Hexagonal Tm2Co12P7 from first principles

The starting structure is Materials Project mp-979046.

VASP relaxed the atoms and the lattice in PBE, with PBE PAW potentials (P, Co, Tm_3), a 520 eV cutoff, Gaussian smearing of 0.1 eV and 4×4×8 k-points along the computed cell's own vectors. The spins are collinear and spin–orbit coupling is left out, so no moment has an orbital part. An atom's moment is the part within a sphere round it, so the atoms' moments needn't add up to the cell's. In a test, such moments on V to Ni lay typically 0.2 to 0.4 μB from measured ordered moments.

Computing times, on virtual CPUs of a shared Intel Xeon server
Method | k-points | Work | Runs | Total CPU time
PBE (VASP) | 4×4×8 | 1 cell of 21 atoms, relaxed | 4 | 19 h
A total includes any relaxation, mostly from another method's geometry, and further runs for band edges, spin states, other properties or references, whose cells and meshes can differ.

The 4f electrons of Tm are frozen in the core, as in Tm³⁺, so no computed moment includes theirs. By Hund's rules the free ion has 7 μB, from spin and orbit together, and a crystal's field can lower that. The PBE formation energy is against the pure elements, each relaxed by the same method, and has no fitted corrections. In a test on known compounds, such values lay typically 0.05 eV per atom from measured enthalpies, and over 0.18 in one case of ten. It doesn't show whether the crystal is stable against other compounds.

The crystal is hexagonal (P-6). Its 21-atom cell in fractional coordinates:
a, b, c = 8.98, 8.98, 3.564 Å; α, β, γ = 90°, 90°, 120°
P 0.3333 0.6667 0
P 0.446 0.0706 0.5
P 0.9294 0.3755 0.5
P 0.6245 0.554 0.5
P 0.7407 0.96 0
P 0.04 0.7807 0
P 0.2193 0.2593 0
Co 0.7684 0.727 0
Co 0.273 0.0414 0
Co 0.9586 0.2316 0
Co 0.7161 0.1027 0.5
Co 0.8973 0.6134 0.5
Co 0.3866 0.2839 0.5
Co 0.4874 0.9398 0
Co 0.0602 0.5476 0
Co 0.4524 0.5126 0
Co 0.5693 0.7698 0.5
Co 0.2302 0.7994 0.5
Co 0.2006 0.4307 0.5
Tm 0.6667 0.3333 0
Tm 0 0 0.5

Spin moments in μB, without the 4f electrons of Tm, in the same order of atoms:
PBE: −0.02 0.00 0.00 0.00 0.00 0.00 0.00 0.36 0.36 0.36 0.24 0.24 0.24 0.33 0.33 0.33 0.76 0.76 0.76 0.00 0.00

Net spin moment of the 21-atom cell, without the 4f electrons of Tm: PBE gives 4.87 μB
Formation energy: PBE gives −0.822 eV/atom
Volume: PBE gives 11.85 Å³ per atom

In PBE the state given has parallel spins, and no gap or one of under 0.1 eV. Its spins started with sizes of 2.5 μB on Co. The crystal was first relaxed from a start with parallel spins, and two other patterns of signs were then tried at that geometry. Both ended with much the same moments as the first. An order that wasn't tried may lie lower. The relaxation kept the symmetry of the atoms and their starting spins. Any distortions of under 0.02 Å were then averaged out.